Crystal record: RhCuAl3 (I4mm)

This crystal was built from AgCuAl3 (I4mm; itself made from Al by substitution) by replacing Ag by Rh.

How was it computed?
Our DFT code relaxed the cell in PBEsol, with our DFT code's soft PAW datasets, plane waves to 420 eV, Gaussian smearing of 0.1 eV. A copy was also relaxed with the machine-learned potential MACE-MPA-0 and mBEEF (VASP).

Computing times, on virtual CPUs of a shared AMD EPYC server
Method | k-points | One run
PBEsol (our DFT code) | 13×13×13 | 64 s on 1 CPU
mBEEF (VASP) | 13×13×13 | not given
MACE-MPA-0 | n/a | under 1 s on 1 CPU
PBEsol+DMFT (w2dynamics) | 14×14×14 | not given
One run is the wall time to compute the 5-atom cell from scratch, at fixed geometry with those k-points, plus any analysis of its bands, orbitals and charges, which differs between methods. DMFT's k-points and times are for primitive cells, which can have fewer atoms, and one run covers its bands and all the iterations of its loop.

The cell's proportions changed by 27% as it relaxed. A machine-learned potential finds that this structure, once disturbed, distorts and gains at least 17 meV per atom. mBEEF is a meta-GGA that was fitted to molecules, solids and adsorption together. The density of states is a broadened average over interpolated bands, and can be 20% or more from the value at the Fermi level itself.

What does the calculation predict?
Property | Method and value
Formation energy (eV/atom) | PBEsol gives −0.475, MACE-MPA-0 gives −0.470, mBEEF gives −0.599
Volume per atom (Å³) | PBEsol gives 13.77, MACE-MPA-0 gives 14.11, mBEEF gives 13.70
Bulk modulus (GPa) | PBEsol gives 134, MACE-MPA-0 gives 112
Density of states at E_F (states/eV per atom) | PBEsol gives 0.33, mBEEF gives 0.33
Shear modulus (GPa) | PBEsol gives 43, MACE-MPA-0 gives 17
Debye temperature from elasticity (K) | PBEsol gives 376, MACE-MPA-0 gives 239

It has no band gap in PBEsol. r2SCAN in the program VASP has no result, as it relaxes the crystal to another structure. The hybrid HSE06 in our DFT code has no result, as it relaxes the crystal to another structure. Dynamical mean-field theory (PBEsol+DMFT in w2dynamics; U = 4.5 eV and J = 0.67 eV on Rh d) describes the paramagnet at 600 K. Such results depend on U and J. The paramagnet is a Fermi liquid. It has a mass enhancement of 1.0 and no large unscreened d moment.

What is known of its stability?
At 0 K, PBEsol finds no imaginary vibration at the zone centre.

Where are the atoms?
Tetragonal, I4mm (No. 107), with a = 2.942 Å, c = 15.914 Å
Al 2a (0, 0, 0.9886), 2a (0, 0, 0.6110), 2a (0, 0, 0.8008)
Cu 2a (0, 0, 0.2046)
Rh 2a (0, 0, 0.3950)